Relaxed structures: In3BiTe4

Films of In3BiTe4 with (100) faces were cut to different thicknesses. Each has the bulk's composition, and bare surfaces. The in-plane lattice was held at the bulk's, and all atoms relaxed.

The (100) surface of In3BiTe4 (I4/mmm), 6.2 Å film, relaxed in r2SCAN:
16
Lattice="12.7491 0 0 0 6.3061 0 0 0 16.1189" pbc="T T F"
Te 0 0 6.384
Te 6.375 0 6.361
Te 3.203 3.153 6.365
Te 9.546 3.153 6.365
In 0 3.153 6.66
In 3.24 0 6.756
In 9.51 0 6.756
Bi 6.375 3.153 6.842
Bi 0 0 9.277
In 3.135 3.153 9.363
In 9.614 3.153 9.363
In 6.375 0 9.459
Te 6.375 3.153 9.735
Te 3.171 0 9.754
Te 9.578 0 9.754
Te 0 3.153 9.758

The (100) surface of In3BiTe4 (I4/mmm), 6.2 Å film, relaxed in PBEsol:
16
Lattice="12.5638 0 0 0 6.2374 0 0 0 16.1189" pbc="T T F"
Te 6.282 0 6.343
Te 0 0 6.364
Te 3.141 3.119 6.368
Te 9.422 3.119 6.368
In 0 3.119 6.711
In 3.181 0 6.771
In 9.383 0 6.771
Bi 6.282 3.119 6.861
Bi 0 0 9.258
In 3.101 3.119 9.348
In 9.463 3.119 9.348
In 6.282 0 9.408
Te 3.141 0 9.75
Te 9.423 0 9.75
Te 0 3.119 9.775
Te 6.282 3.119 9.754

The (100) surface of In3BiTe4 (I4/mmm), 9.4 Å film, relaxed in r2SCAN:
24
Lattice="12.7491 0 0 0 6.3061 0 0 0 19.2377" pbc="T T F"
Te 0 0 6.478
Te 6.375 0 6.466
In 0 3.153 6.522
Te 3.221 3.153 6.483
Bi 6.375 3.153 6.49
Te 9.528 3.153 6.483
In 3.143 0 6.591
In 9.606 0 6.591
Bi 0 0 9.619
Te 3.216 0 9.619
In 6.375 0 9.619
Te 9.534 0 9.619
Te 0 3.153 9.619
In 3.204 3.153 9.619
Te 6.375 3.153 9.619
In 9.545 3.153 9.619
In 3.143 0 12.647
In 9.606 0 12.647
In 0 3.153 12.716
Bi 6.375 3.153 12.748
Te 0 0 12.759
Te 6.375 0 12.772
Te 3.221 3.153 12.754
Te 9.528 3.153 12.754

The (100) surface of In3BiTe4 (I4/mmm), 9.4 Å film, relaxed in PBEsol:
24
Lattice="12.5638 0 0 0 6.2374 0 0 0 19.2377" pbc="T T F"
Te 0 0 6.51
Te 6.282 0 6.491
Te 3.147 3.119 6.479
Bi 6.282 3.119 6.526
Te 9.417 3.119 6.479
In 3.1 0 6.618
In 9.464 0 6.618
In 0 3.119 6.567
Bi 0 0 9.619
Te 3.187 0 9.619
In 6.282 0 9.619
Te 9.377 0 9.619
Te 0 3.119 9.619
In 3.148 3.119 9.619
Te 6.282 3.119 9.619
In 9.416 3.119 9.619
In 3.1 0 12.619
In 9.464 0 12.619
Te 0 0 12.728
Te 6.282 0 12.747
In 0 3.119 12.671
Bi 6.282 3.119 12.712
Te 3.147 3.119 12.758
Te 9.417 3.119 12.758

The (100) surface of In3BiTe4 (I4/mmm), 12.5 Å film, relaxed in r2SCAN:
32
Lattice="12.7491 0 0 0 6.3061 0 0 0 22.3566" pbc="T T F"
Te 0 0 6.225
Te 6.375 0 6.223
Te 3.205 3.153 6.308
Te 9.544 3.153 6.308
In 0 3.153 6.479
In 3.245 0 6.58
In 9.504 0 6.58
Bi 6.375 3.153 6.67
Bi 0 0 9.157
In 3.17 3.153 9.404
In 9.579 3.153 9.404
In 6.375 0 9.452
Te 3.182 0 9.591
Te 9.567 0 9.591
Te 0 3.153 9.576
Te 6.375 3.153 9.606
Te 0 0 12.751
Te 6.375 0 12.781
Te 3.192 3.153 12.766
Te 9.557 3.153 12.766
In 0 3.153 12.905
In 3.204 0 12.952
In 9.545 0 12.952
Bi 6.375 3.153 13.2
Bi 0 0 15.686
In 3.129 3.153 15.777
In 9.62 3.153 15.777
In 6.375 0 15.877
Te 3.169 0 16.048
Te 9.58 0 16.048
Te 0 3.153 16.133
Te 6.375 3.153 16.132

The (100) surface of In3BiTe4 (I4/mmm), 12.5 Å film, relaxed in PBEsol:
32
Lattice="12.5638 0 0 0 6.2374 0 0 0 22.3566" pbc="T T F"
Te 0 0 6.257
Te 6.282 0 6.286
Te 3.148 3.119 6.379
Te 9.415 3.119 6.379
In 3.169 0 6.647
In 9.394 0 6.647
In 0 3.119 6.583
Bi 6.282 3.119 6.744
Bi 0 0 9.218
In 6.282 0 9.457
In 3.136 3.119 9.452
In 9.427 3.119 9.452
Te 3.145 0 9.636
Te 9.419 0 9.636
Te 0 3.119 9.644
Te 6.282 3.119 9.697
Te 0 0 12.66
Te 6.282 0 12.713
Te 3.137 3.119 12.721
Te 9.427 3.119 12.721
In 3.145 0 12.905
In 9.418 0 12.905
In 0 3.119 12.9
Bi 6.282 3.119 13.138
Bi 0 0 15.613
In 3.112 3.119 15.71
In 9.451 3.119 15.71
In 6.282 0 15.774
Te 3.133 0 15.978
Te 9.43 0 15.978
Te 0 3.119 16.071
Te 6.282 3.119 16.1

The (100) surface of In3BiTe4 (I4/mmm), 15.6 Å film, relaxed in r2SCAN:
40
Lattice="12.7491 0 0 0 6.3061 0 0 0 25.4755" pbc="T T F"
Te 6.375 0 6.267
Te 0 0 6.396
Te 3.195 3.153 6.369
Te 9.554 3.153 6.369
In 0 3.153 6.509
Bi 6.375 3.153 6.475
In 3.214 0 6.578
In 9.535 0 6.578
Bi 0 0 9.382
In 6.375 0 9.47
In 3.194 3.153 9.496
Te 6.375 3.153 9.476
In 9.555 3.153 9.496
Te 3.202 0 9.59
Te 9.547 0 9.59
Te 0 3.153 9.583
Te 0 0 12.738
In 3.129 0 12.738
Te 6.375 0 12.738
In 9.62 0 12.738
In 0 3.153 12.738
Te 3.191 3.153 12.738
Bi 6.375 3.153 12.738
Te 9.558 3.153 12.738
Te 3.202 0 15.885
Te 9.547 0 15.885
Te 0 3.153 15.892
In 6.375 0 16.005
In 3.194 3.153 15.98
Te 6.375 3.153 16
In 9.555 3.153 15.98
Bi 0 0 16.093
In 3.214 0 18.897
In 9.535 0 18.897
In 0 3.153 18.967
Bi 6.375 3.153 19.001
Te 0 0 19.079
Te 3.195 3.153 19.107
Te 9.554 3.153 19.107
Te 6.375 0 19.209

The (100) surface of In3BiTe4 (I4/mmm), 15.6 Å film, relaxed in PBEsol:
40
Lattice="12.5638 0 0 0 6.2374 0 0 0 25.4755" pbc="T T F"
Te 6.282 0 6.31
Te 3.126 3.119 6.42
Te 9.438 3.119 6.42
Te 0 0 6.465
Bi 6.282 3.119 6.545
In 3.154 0 6.646
In 9.409 0 6.646
In 0 3.119 6.604
Bi 0 0 9.455
In 6.282 0 9.496
In 3.148 3.119 9.53
Te 6.282 3.119 9.531
In 9.416 3.119 9.53
Te 3.174 0 9.632
Te 9.39 0 9.632
Te 0 3.119 9.637
Te 0 0 12.738
In 3.099 0 12.738
Te 6.282 0 12.738
In 9.465 0 12.738
In 0 3.119 12.738
Te 3.128 3.119 12.738
Bi 6.282 3.119 12.738
Te 9.436 3.119 12.738
Te 3.174 0 15.843
Te 9.39 0 15.843
Te 0 3.119 15.839
In 3.148 3.119 15.945
Te 6.282 3.119 15.945
In 9.416 3.119 15.945
Bi 0 0 16.02
In 6.282 0 15.98
In 3.154 0 18.83
In 9.409 0 18.83
In 0 3.119 18.872
Bi 6.282 3.119 18.931
Te 0 0 19.01
Te 3.126 3.119 19.056
Te 9.438 3.119 19.056
Te 6.282 0 19.165
